Relaxed structures: HgGaAlTe4

In HgGaAlTe4, a fraction x of the Hg atoms was replaced by Cd. Every composition used one cell of 14 atoms with 2 of these sites, and the atoms and the lattice relaxed.

HgGaAlTe4 (C2), relaxed in PBEsol (GPAW):
{"group": "C2", "cell": {"a": 8.629, "b": 11.844, "c": 6.105, "beta": 134.95}, "sites": [["Al", "2a", 0, 0.4998, 0], ["Ga", "2b", 0, 0.75, 0.5], ["Hg", "2a", 0, 0.0001, 0], ["Te", "4c", 0.2204, 0.3603, 0.4735], ["Te", "4c", 0.2475, 0.1397, 0.968]]}

CdHgGa2Al2Te8 (C2), relaxed in PBEsol (GPAW):
{"group": "C2", "cell": {"a": 8.63, "b": 11.837, "c": 8.641, "beta": 90.02}, "sites": [["Al", "2a", 0, 0.5002, 0], ["Al", "2b", 0, 0.0001, 0.5], ["Cd", "2a", 0, 0.0004, 0], ["Ga", "4c", 0.2493, 0.75, 0.7494], ["Hg", "2b", 0, 0.4996, 0.5], ["Te", "4c", 0.015, 0.1389, 0.7375], ["Te", "4c", 0.0169, 0.6396, 0.2369], ["Te", "4c", 0.2364, 0.8601, 0.4834], ["Te", "4c", 0.2377, 0.3614, 0.9853]]}

CdGaAlTe4 (C2), relaxed in PBEsol (GPAW):
{"group": "C2", "cell": {"a": 8.631, "b": 11.83, "c": 6.106, "beta": 134.96}, "sites": [["Al", "2a", 0, 0.4999, 0], ["Cd", "2a", 0, 0, 0], ["Ga", "2b", 0, 0.75, 0.5], ["Te", "4c", 0.2221, 0.3612, 0.4753], ["Te", "4c", 0.2472, 0.1389, 0.9696]]}
